Relaxed structures: Hf2CN

One point defect at a time was put into Hf2CN: N-on-C antisite; Hf vacancy (next to 3 C and 1 N); C interstitial. The perfect cell has 28 atoms. Its lattice was held, and the atoms relaxed.

Hf2CN (R3m), relaxed in r2SCAN+D3(BJ)-ATM:
{"group": "R3m", "cell": {"a": 3.502, "c": 17.032}, "sites": [["C", "3a", 0, 0, 0.1234], ["Hf", "3a", 0, 0, 0.5004], ["Hf", "3a", 0, 0, 0.9991], ["N", "3a", 0, 0, 0.6271]]}

A neutral N-on-C antisite in Hf2CN (R3m), 28-atom cell, relaxed in r2SCAN:
{"group": "R3", "cell": {"a": 9.283, "c": 17.068}, "sites": [["C", "9b", 0.0497, 0.8097, 0.5429], ["C", "9b", 0.1416, 0.4267, 0.8765], ["Hf", "3a", 0, 0, 0.4997], ["Hf", "3a", 0, 0, 0.9997], ["Hf", "9b", 0.0477, 0.8097, 0.1661], ["Hf", "9b", 0.0483, 0.8092, 0.6676], ["Hf", "9b", 0.142, 0.4287, 0.0011], ["Hf", "9b", 0.145, 0.4314, 0.4998], ["N", "3a", 0, 0, 0.373], ["N", "3a", 0, 0, 0.8768], ["N", "9b", 0.0478, 0.8117, 0.0392], ["N", "9b", 0.1439, 0.4296, 0.3737]]}

A neutral N-on-C antisite in Hf2CN (R3m), 28-atom cell, relaxed in PBEsol:
{"group": "R3", "cell": {"a": 9.233, "c": 16.975}, "sites": [["C", "9b", 0.0484, 0.2401, 0.7902], ["C", "9b", 0.143, 0.7163, 0.124], ["Hf", "3a", 0, 0, 0.0003], ["Hf", "3a", 0, 0, 0.5004], ["Hf", "9b", 0.0467, 0.238, 0.6654], ["Hf", "9b", 0.0469, 0.2352, 0.1669], ["Hf", "9b", 0.1425, 0.7148, 0.999], ["Hf", "9b", 0.1433, 0.7146, 0.5006], ["N", "3a", 0, 0, 0.1233], ["N", "3a", 0, 0, 0.6269], ["N", "9b", 0.0475, 0.237, 0.2929], ["N", "9b", 0.1448, 0.7144, 0.6273]]}

A neutral N-on-C antisite in Hf2CN (R3m), 28-atom cell, relaxed in r2SCAN+D3(BJ)-ATM:
{"group": "R3", "cell": {"a": 9.265, "c": 17.032}, "sites": [["C", "9b", 0.0482, 0.24, 0.7902], ["C", "9b", 0.1431, 0.7164, 0.1238], ["Hf", "3a", 0, 0, 0.0003], ["Hf", "3a", 0, 0, 0.5003], ["Hf", "9b", 0.0467, 0.238, 0.6655], ["Hf", "9b", 0.0469, 0.2352, 0.1668], ["Hf", "9b", 0.1425, 0.715, 0.999], ["Hf", "9b", 0.143, 0.7144, 0.5006], ["N", "3a", 0, 0, 0.1232], ["N", "3a", 0, 0, 0.627], ["N", "9b", 0.0476, 0.237, 0.2929], ["N", "9b", 0.145, 0.7145, 0.6275]]}

A neutral Hf vacancy (next to 3 C and 1 N) in Hf2CN (R3m), 28-atom cell, relaxed in r2SCAN:
{"group": "R3", "cell": {"a": 9.283, "c": 17.068}, "sites": [["C", "3a", 0, 0, 0.0206], ["C", "9b", 0.05, 0.7888, 0.6916], ["C", "9b", 0.1356, 0.4268, 0.0183], ["Hf", "3a", 0, 0, 0.1444], ["Hf", "9b", 0.0423, 0.8066, 0.31], ["Hf", "9b", 0.0507, 0.8082, 0.811], ["Hf", "9b", 0.1431, 0.4312, 0.1414], ["Hf", "9b", 0.1477, 0.4286, 0.6435], ["N", "3a", 0, 0, 0.4982], ["N", "9b", 0.051, 0.8117, 0.1836], ["N", "9b", 0.1448, 0.426, 0.5155]]}

A neutral Hf vacancy (next to 3 C and 1 N) in Hf2CN (R3m), 28-atom cell, relaxed in PBEsol:
{"group": "R3", "cell": {"a": 9.233, "c": 16.975}, "sites": [["C", "3a", 0, 0, 0.8367], ["C", "9b", 0.0428, 0.2398, 0.5055], ["C", "9b", 0.1246, 0.7165, 0.8329], ["Hf", "3a", 0, 0, 0.7127], ["Hf", "9b", 0.0454, 0.2356, 0.382], ["Hf", "9b", 0.052, 0.238, 0.8806], ["Hf", "9b", 0.1402, 0.7095, 0.2139], ["Hf", "9b", 0.1416, 0.7173, 0.7125], ["N", "3a", 0, 0, 0.3581], ["N", "9b", 0.0517, 0.2402, 0.0083], ["N", "9b", 0.145, 0.7173, 0.3403]]}

A neutral Hf vacancy (next to 3 C and 1 N) in Hf2CN (R3m), 28-atom cell, relaxed in r2SCAN+D3(BJ)-ATM:
{"group": "R3", "cell": {"a": 9.265, "c": 17.032}, "sites": [["C", "3a", 0, 0, 0.5509], ["C", "9b", 0.0423, 0.2398, 0.2198], ["C", "9b", 0.1232, 0.7164, 0.5468], ["Hf", "3a", 0, 0, 0.4271], ["Hf", "9b", 0.0453, 0.2355, 0.0965], ["Hf", "9b", 0.0524, 0.2382, 0.5947], ["Hf", "9b", 0.1399, 0.7092, 0.9281], ["Hf", "9b", 0.1417, 0.7174, 0.4271], ["N", "3a", 0, 0, 0.0726], ["N", "9b", 0.052, 0.2406, 0.7226], ["N", "9b", 0.145, 0.7176, 0.0545]]}

A neutral C interstitial in Hf2CN (R3m), 28-atom cell, relaxed in r2SCAN:
{"group": "R3", "cell": {"a": 9.283, "c": 17.068}, "sites": [["C", "3a", 0, 0, 0.7897], ["C", "3a", 0, 0, 0.8776], ["C", "9b", 0.0459, 0.8076, 0.5446], ["C", "9b", 0.1486, 0.4297, 0.8732], ["Hf", "3a", 0, 0, 0.5017], ["Hf", "3a", 0, 0, 0.999], ["Hf", "9b", 0.0456, 0.8253, 0.6705], ["Hf", "9b", 0.0511, 0.8105, 0.1646], ["Hf", "9b", 0.1355, 0.4181, 0.4957], ["Hf", "9b", 0.1586, 0.4274, 0.9978], ["N", "3a", 0, 0, 0.3727], ["N", "9b", 0.0346, 0.8006, 0.0392], ["N", "9b", 0.1197, 0.3991, 0.3676]]}

A neutral C interstitial in Hf2CN (R3m), 28-atom cell, relaxed in PBEsol:
{"group": "R3", "cell": {"a": 9.233, "c": 16.975}, "sites": [["C", "3a", 0, 0, 0.1256], ["C", "3a", 0, 0, 0.214], ["C", "9b", 0.0514, 0.2371, 0.7937], ["C", "9b", 0.1416, 0.7119, 0.1209], ["Hf", "3a", 0, 0, 0.0028], ["Hf", "3a", 0, 0, 0.4985], ["Hf", "9b", 0.0519, 0.2495, 0.1709], ["Hf", "9b", 0.0655, 0.2393, 0.669], ["Hf", "9b", 0.1433, 0.7173, 0.5021], ["Hf", "9b", 0.1586, 0.7134, 0.9944], ["N", "3a", 0, 0, 0.6267], ["N", "9b", 0.0552, 0.2687, 0.2988], ["N", "9b", 0.1346, 0.7007, 0.6276]]}

A neutral C interstitial in Hf2CN (R3m), 28-atom cell, relaxed in r2SCAN+D3(BJ)-ATM:
{"group": "R3", "cell": {"a": 9.265, "c": 17.032}, "sites": [["C", "3a", 0, 0, 0.1228], ["C", "3a", 0, 0, 0.2109], ["C", "9b", 0.0523, 0.237, 0.7935], ["C", "9b", 0.1409, 0.7125, 0.122], ["Hf", "3a", 0, 0, 0.0012], ["Hf", "3a", 0, 0, 0.4983], ["Hf", "9b", 0.0508, 0.2487, 0.1709], ["Hf", "9b", 0.065, 0.2393, 0.6688], ["Hf", "9b", 0.1439, 0.7179, 0.5021], ["Hf", "9b", 0.1588, 0.7123, 0.996], ["N", "3a", 0, 0, 0.6272], ["N", "9b", 0.0541, 0.2679, 0.299], ["N", "9b", 0.1338, 0.7009, 0.6275]]}
